Relaxed structures: Cu3CdSn2O6

In Cu3CdSn2O6, a fraction x of the Cd atoms was replaced by Zn. Every composition used one cell of 24 atoms with 2 of these sites, and the atoms and the lattice relaxed.

Cu6ZnCdSn4O12 (I4mm), unstable to distortion according to a learned potential, relaxed in rev-vdW-DF2 (VASP):
{"group": "I4mm", "cell": {"a": 5.461, "c": 23.359}, "sites": [["Cd", "2a", 0, 0, 0.5573], ["Cu", "4b", 0, 0.5, 0.1308], ["Cu", "4b", 0, 0.5, 0.3106], ["Cu", "4b", 0, 0.5, 0.4936], ["O", "8c", 0.2456, 0.2456, 0.6447], ["O", "8c", 0.2482, 0.2482, 0.0061], ["O", "8c", 0.2499, 0.2499, 0.3243], ["Sn", "2a", 0, 0, 0.1956], ["Sn", "2a", 0, 0, 0.3766], ["Sn", "2a", 0, 0, 0.7002], ["Sn", "2a", 0, 0, 0.8753], ["Zn", "2a", 0, 0, 0.0247]]}

Cu3ZnSn2O6 (P4mm), relaxed in r2SCAN+rVV10 (VASP):
{"group": "P4mm", "cell": {"a": 3.819, "c": 11.77}, "sites": [["Cu", "1b", 0.5, 0.5, 0.2564], ["Cu", "1b", 0.5, 0.5, 0.6245], ["Cu", "1b", 0.5, 0.5, 0.9978], ["O", "2c", 0, 0.5, 0.021], ["O", "2c", 0, 0.5, 0.2858], ["O", "2c", 0, 0.5, 0.6529], ["Sn", "1a", 0, 0, 0.387], ["Sn", "1a", 0, 0, 0.7524], ["Zn", "1a", 0, 0, 0.0626]]}

Cu3ZnSn2O6 (P4mm), relaxed in rev-vdW-DF2 (VASP):
{"group": "P4mm", "cell": {"a": 3.847, "c": 11.83}, "sites": [["Cu", "1a", 0, 0, 0.2578], ["Cu", "1a", 0, 0, 0.6227], ["Cu", "1a", 0, 0, 0.9941], ["O", "2c", 0, 0.5, 0.0193], ["O", "2c", 0, 0.5, 0.2875], ["O", "2c", 0, 0.5, 0.6516], ["Sn", "1b", 0.5, 0.5, 0.3905], ["Sn", "1b", 0.5, 0.5, 0.7529], ["Zn", "1b", 0.5, 0.5, 0.0654]]}
